Relaxed structures: NbO

In NbO, every O atom was replaced by S or Se. Each began in the structure of NbO, and the atoms and the lattice relaxed within its symmetry.

NbO (P4/nmm), relaxed in LDA (Quantum ESPRESSO):
{"group": "P4/nmm", "origin": 2, "cell": {"a": 2.835, "c": 5.541}, "sites": [["Nb", "2c", 0.25, 0.25, 0.717], ["O", "2c", 0.25, 0.25, 0.143]]}

NbO (P4/nmm), relaxed in vdW-DF3-opt2 (Quantum ESPRESSO):
{"group": "P4/nmm", "origin": 2, "cell": {"a": 2.865, "c": 5.633}, "sites": [["Nb", "2c", 0.25, 0.25, 0.7155], ["O", "2c", 0.25, 0.25, 0.1443]]}

NbO (P4/nmm), relaxed in LAK (VASP):
{"group": "P4/nmm", "origin": 2, "cell": {"a": 2.914, "c": 5.81}, "sites": [["Nb", "2c", 0.25, 0.25, 0.7151], ["O", "2c", 0.25, 0.25, 0.1446]]}

NbS (P4/nmm), relaxed in r2SCAN (VASP):
{"group": "P4/nmm", "origin": 2, "cell": {"a": 3.389, "c": 5.548}, "sites": [["Nb", "2c", 0.25, 0.25, 0.6702], ["S", "2c", 0.25, 0.25, 0.1873]]}

NbS (P4/nmm), relaxed in PBEsol (VASP):
{"group": "P4/nmm", "origin": 2, "cell": {"a": 3.277, "c": 5.684}, "sites": [["Nb", "2c", 0.25, 0.25, 0.6741], ["S", "2c", 0.25, 0.25, 0.165]]}

NbS (P4/nmm), relaxed in vdW-DF3-opt2 (Quantum ESPRESSO):
{"group": "P4/nmm", "origin": 2, "cell": {"a": 3.366, "c": 5.544}, "sites": [["Nb", "2c", 0.25, 0.25, 0.6722], ["S", "2c", 0.25, 0.25, 0.1791]]}

NbS (P4/nmm), relaxed in LAK (VASP) (doubtful: it relaxed to a cell whose proportions differ from the given one's by over 8%):
{"group": "P4/nmm", "origin": 2, "cell": {"a": 3.432, "c": 6.077}, "sites": [["Nb", "2c", 0.25, 0.25, 0.648], ["S", "2c", 0.25, 0.25, 0.2108]]}

NbSe (P4/nmm), unstable to distortion according to a learned potential, relaxed in r2SCAN (VASP):
{"group": "P4/nmm", "origin": 2, "cell": {"a": 3.463, "c": 6.728}, "sites": [["Nb", "2c", 0.25, 0.25, 0.6227], ["Se", "2c", 0.25, 0.25, 0.2155]]}

NbSe (P4/nmm), unstable to distortion according to a learned potential, relaxed in PBEsol (VASP):
{"group": "P4/nmm", "origin": 2, "cell": {"a": 3.39, "c": 6.113}, "sites": [["Nb", "2c", 0.25, 0.25, 0.6512], ["Se", "2c", 0.25, 0.25, 0.1772]]}

NbSe (P4/nmm), unstable to distortion according to a learned potential, relaxed in LDA (Quantum ESPRESSO) (doubtful: it relaxed to a cell whose proportions differ from the given one's by over 8%):
{"group": "P4/nmm", "origin": 2, "cell": {"a": 3.37, "c": 6.036}, "sites": [["Nb", "2c", 0.25, 0.25, 0.6537], ["Se", "2c", 0.25, 0.25, 0.1743]]}

NbSe (P4/nmm), unstable to distortion according to a learned potential, relaxed in vdW-DF3-opt2 (Quantum ESPRESSO):
{"group": "P4/nmm", "origin": 2, "cell": {"a": 3.423, "c": 6.237}, "sites": [["Nb", "2c", 0.25, 0.25, 0.6451], ["Se", "2c", 0.25, 0.25, 0.1873]]}

NbSe (P4/nmm), unstable to distortion according to a learned potential, relaxed in LAK (VASP):
{"group": "P4/nmm", "origin": 2, "cell": {"a": 3.514, "c": 7.087}, "sites": [["Nb", "2c", 0.25, 0.25, 0.616], ["Se", "2c", 0.25, 0.25, 0.2239]]}
